Relaxed structures: ScCo2NiC

One point defect at a time was put into ScCo2NiC: C vacancy; Co-on-Sc antisite; Sc-on-Ni antisite. The perfect cell has 30 atoms. Its lattice was held, and the atoms relaxed.

ScCo2NiC (P4/mmm), relaxed in PBEsol:
{"group": "P4/mmm", "cell": {"a": 3.752, "c": 3.847}, "sites": [["C", "1d", 0.5, 0.5, 0.5], ["Co", "2e", 0, 0.5, 0.5], ["Ni", "1c", 0.5, 0.5, 0], ["Sc", "1a", 0, 0, 0]]}

A neutral C vacancy in ScCo2NiC (P4/mmm), 30-atom cell, relaxed in PBEsol:
{"group": "C2/m", "cell": {"a": 10.746, "b": 7.503, "c": 8.559, "beta": 109.72}, "sites": [["C", "2c", 0, 0, 0.5], ["C", "4i", 0.1622, 0.5, 0.1745], ["C", "4i", 0.173, 0, 0.1696], ["Co", "2a", 0, 0, 0], ["Co", "2b", 0, 0.5, 0], ["Co", "4h", 0, 0.2499, 0.5], ["Co", "4i", 0.1642, 0.5, 0.6631], ["Co", "4i", 0.1679, 0, 0.6678], ["Co", "8j", 0.1646, 0.2504, 0.1641], ["Ni", "4i", 0.0801, 0.5, 0.3418], ["Ni", "4i", 0.0818, 0, 0.3304], ["Ni", "4i", 0.2488, 0, 0.9948], ["Sc", "4f", 0.25, 0.25, 0.5], ["Sc", "8j", 0.0831, 0.2545, 0.8276]]}

A neutral Co-on-Sc antisite in ScCo2NiC (P4/mmm), 30-atom cell, spin-polarized, relaxed in PBEsol:
{"group": "C2/m", "cell": {"a": 10.746, "b": 7.503, "c": 8.559, "beta": 109.72}, "sites": [["C", "4e", 0.25, 0.25, 0], ["C", "8j", 0.0834, 0.2502, 0.3328], ["Co", "2a", 0, 0, 0], ["Co", "4f", 0.25, 0.25, 0.5], ["Co", "4i", 0.0808, 0.5, 0.3335], ["Co", "4i", 0.0818, 0, 0.3282], ["Co", "4i", 0.2457, 0, 0.004], ["Co", "8j", 0.0812, 0.2439, 0.8386], ["Ni", "4h", 0, 0.2445, 0.5], ["Ni", "8j", 0.1583, 0.236, 0.1584], ["Sc", "2b", 0, 0.5, 0], ["Sc", "4i", 0.1657, 0.5, 0.667], ["Sc", "4i", 0.1725, 0, 0.6731]]}

A neutral Sc-on-Ni antisite in ScCo2NiC (P4/mmm), 30-atom cell, relaxed in PBEsol:
30
Lattice="-3.7515 3.7515 3.8468 -3.7515 -3.7515 3.8468 3.7515 0 7.6935" pbc="T T T"
Sc -1.882 -1.767 3.846
Sc 0.254 0.224 3.751
Ni -1.882 1.675 3.846
Co -3.797 -1.929 5.581
Co -0.085 -1.89 5.719
Co 1.878 0.037 5.709
Co -1.855 -0.055 5.778
C -1.859 1.813 5.754
Co -5.641 -0.079 5.977
Co -3.718 1.823 5.958
C -2.002 -2.021 6.125
Sc -3.639 -0.185 7.665
Sc -0.006 0.208 7.693
Ni -1.937 1.926 7.684
Ni -1.546 -1.688 7.857
Co -5.626 -0.079 9.408
C -1.942 1.897 9.543
Co -3.725 -1.856 9.62
Co 1.842 -0.055 9.607
C 1.846 1.813 9.632
Co -0.04 1.896 9.612
C -1.823 -1.854 9.689
Co 0.072 -1.89 9.667
Co -1.891 0.037 9.677
Ni -2.219 2.064 11.375
Ni -1.828 -1.825 11.549
Sc -3.758 -0.014 11.54
Sc -0.267 0.224 11.634
Sc -0.125 3.567 11.568
C -1.763 1.731 13.107
